Relaxed structures: BiSF

Sheets with different numbers of (0001) layers were taken from layered BiSF, stacked as in the bulk. Indices refer to the conventional cell of the ordered crystal (P3m1). Each sheet stands free in vacuum, and its atoms and in-plane lattice relaxed.

BiSF (P3m1), relaxed in rev-vdW-DF2 (VASP):
{"group": "P3m1", "cell": {"a": 4.024, "c": 4.374}, "sites": [["Bi", "1b", "1/3", "2/3", 0.9807], ["F", "1a", 0, 0, 0.8059], ["S", "1c", "2/3", "1/3", 0.3222]]}

BiSF (P3m1), relaxed in LDA (GPAW):
{"group": "P3m1", "cell": {"a": 3.986, "c": 4.083}, "sites": [["Bi", "1b", "1/3", "2/3", 0.9654], ["F", "1a", 0, 0, 0.8127], ["S", "1c", "2/3", "1/3", 0.3307]]}

BiSF (P3m1), relaxed in HSE06+D3 (VASP) (doubtful: it relaxed to a cell whose proportions differ from the given one's by over 8%):
{"group": "P3m1", "cell": {"a": 3.963, "c": 4.723}, "sites": [["Bi", "1b", "1/3", "2/3", 0.9928], ["F", "1a", 0, 0, 0.8133], ["S", "1c", "2/3", "1/3", 0.3027]]}

A sheet of BiSF (P3m1), 1 layer, relaxed in r2SCAN+D3(BJ) (VASP):
3
Lattice="3.9051 0 0 -1.9526 3.3819 0 0 0 15.2579" pbc="T T F"
F 1.953 1.127 6.321
Bi 0 0 7.354
S 0 2.255 8.847

A sheet of BiSF (P3m1), 1 layer, relaxed in rev-vdW-DF2 (VASP):
3
Lattice="3.9085 0 0 -1.9543 3.3849 0 0 0 15.2579" pbc="T T F"
F 1.954 1.128 6.293
Bi 0 0 7.356
S 0 2.257 8.873

A sheet of BiSF (P3m1), 1 layer, relaxed in LDA (GPAW):
3
Lattice="3.8402 0 0 -1.9201 3.3257 0 0 0 15.2579" pbc="T T F"
F 1.92 1.109 6.33
Bi 0 0 7.344
S 0 2.217 8.848

A sheet of BiSF (P3m1), 1 layer, relaxed in HSE06+D3 (VASP):
3
Lattice="3.9042 0 0 -1.9521 3.3812 0 0 0 15.2579" pbc="T T F"
F 1.952 1.127 6.328
Bi 0 0 7.359
S 0 2.254 8.836

A sheet of BiSF (P3m1), 2 layers, relaxed in r2SCAN+D3(BJ) (VASP) (doubtful):
6
Lattice="3.9206 0 0 -1.9603 3.3954 0 0 0 19.6318" pbc="T T F"
F 1.96 1.132 6.111
Bi 0 0 7.13
S 0 2.264 8.612
F 1.96 1.132 10.943
Bi 0 0 11.945
S 0 2.264 13.426

A sheet of BiSF (P3m1), 2 layers, relaxed in rev-vdW-DF2 (VASP):
6
Lattice="3.9264 0 0 -1.9632 3.4003 0 0 0 19.6318" pbc="T T F"
F 1.963 1.133 6.052
Bi 0 0 7.101
S 0 2.267 8.609
F 1.963 1.133 10.941
Bi 0 0 11.98
S 0 2.267 13.484

A sheet of BiSF (P3m1), 2 layers, relaxed in LDA (GPAW):
6
Lattice="3.8669 0 0 -1.9334 3.3488 0 0 0 19.6318" pbc="T T F"
F 1.933 1.116 6.23
Bi 0 0 7.221
S 0 2.233 8.713
F 1.933 1.116 10.849
Bi 0 0 11.834
S 0 2.233 13.319

A sheet of BiSF (P3m1), 2 layers, relaxed in HSE06+D3 (VASP):
6
Lattice="3.9083 0 0 -1.9541 3.3846 0 0 0 19.6318" pbc="T T F"
F 1.954 1.128 5.929
Bi 0 0 6.957
S 0 2.256 8.428
F 1.954 1.128 11.112
Bi 0 0 12.134
S 0 2.256 13.606

A sheet of BiSF (P3m1), 3 layers, relaxed in r2SCAN+D3(BJ) (VASP) (doubtful):
9
Lattice="3.9266 0 0 -1.9633 3.4006 0 0 0 24.0057" pbc="T T F"
F 1.963 1.134 5.923
Bi 0 0 6.936
S 0 2.267 8.415
F 1.963 1.134 10.732
Bi 0 0 11.726
S 0 2.267 13.2
F 1.963 1.134 15.51
Bi 0 0 16.507
S 0 2.267 17.985

A sheet of BiSF (P3m1), 3 layers, relaxed in rev-vdW-DF2 (VASP):
9
Lattice="3.9349 0 0 -1.9674 3.4077 0 0 0 24.0057" pbc="T T F"
F 1.967 1.136 5.85
Bi 0 0 6.892
S 0 2.272 8.396
F 1.967 1.136 10.699
Bi 0 0 11.728
S 0 2.272 13.226
F 1.967 1.136 15.526
Bi 0 0 16.557
S 0 2.272 18.057

A sheet of BiSF (P3m1), 3 layers, relaxed in LDA (GPAW):
9
Lattice="3.8789 0 0 -1.9394 3.3592 0 0 0 24.0057" pbc="T T F"
F 1.939 1.12 6.159
Bi 0 0 7.139
S 0 2.239 8.625
F 1.939 1.12 10.744
Bi 0 0 11.713
S 0 2.239 13.194
F 1.939 1.12 15.312
Bi 0 0 16.284
S 0 2.239 17.763

A sheet of BiSF (P3m1), 3 layers, relaxed in HSE06+D3 (VASP):
9
Lattice="3.91 0 0 -1.955 3.3862 0 0 0 24.0057" pbc="T T F"
F 1.955 1.129 5.55
Bi 0 0 6.575
S 0 2.257 8.045
F 1.955 1.129 10.715
Bi 0 0 11.732
S 0 2.257 13.199
F 1.955 1.129 15.869
Bi 0 0 16.887
S 0 2.257 18.359
